Monoclinic Be2ZnCd2SSe4 from first principles

This crystal was derived from Mg2Cd3SSe4 (Imm2; itself made from CdSe by substitution) by replacing Mg by Be, then replacing 33.3% of the Cd by Zn in an ordered pattern.

The geometry is from HSE06 (VASP, 450 eV cutoff) under symmetry constraints. Values from r2SCAN (VASP) follow a separate relaxation.

Computing times, on virtual CPUs of a shared Intel Xeon server
Method | k-points | One run
HSE06 (VASP) | 3×3×3 | not given
r2SCAN (VASP) | 6×6×6 | not given
GLLB-SC (GPAW) | 6×6×6 | 4.1 min on 4 CPUs
mBEEF (VASP) | 6×6×6 | not given
HSEsol (VASP) | 3×3×3 | not given
One run is the wall time to compute the 10-atom cell from scratch, at fixed geometry with those k-points, plus any analysis of its bands, orbitals and charges, which differs between methods. Semilocal runs correct the energies, forces and stresses of HSE06 (VASP) for a coarse k-mesh, and a single run's time leaves them out.

The formation energy's elemental references include the S8 molecule. The HSE06 k-mesh is coarse, which can put its gap about 0.1 eV off.

The crystal is monoclinic (Cm). Its primitive cell in JSON:
{"lattice_angstrom": [[-3.9193, 0.0, 0.0], [0.0, 0.006, -5.5596], [1.9597, -10.0393, -2.7691]], "species": ["Be", "Be", "S", "Se", "Se", "Se", "Se", "Zn", "Cd", "Cd"], "fractional": [[0.2958, 0.7197, 0.5915], [0.7102, 0.3026, 0.4203], [0.9931, 0.2078, 0.9862], [0.387, 0.8544, 0.774], [0.6131, 0.5872, 0.2261], [0.214, 0.0756, 0.4279], [0.7931, 0.4944, 0.5863], [0.8897, 0.1175, 0.7793], [0.4963, 0.4877, 0.9926], [0.1079, 0.9031, 0.2157]]}

Property | Method and value
Band gap (eV) | HSE06 gives 2.57, r2SCAN gives 2.04
Formation energy (eV/atom) | HSE06 gives −0.804, r2SCAN gives −0.815
Volume per atom (Å³) | HSE06 gives 21.88, r2SCAN gives 21.89

In HSE06 the gap is nearly direct. Local-orbital LDA in the program GPAW disagrees on the band gap, giving 1.30 eV.

At 0 K, the machine-learned potential PET-OMat-S finds no imaginary vibration in a supercell of 80 atoms. Its HSE06 energy of mixing from Be2Cd3SSe4 and Be2Zn3SSe4 in the Imm2 structure is +6 meV/atom.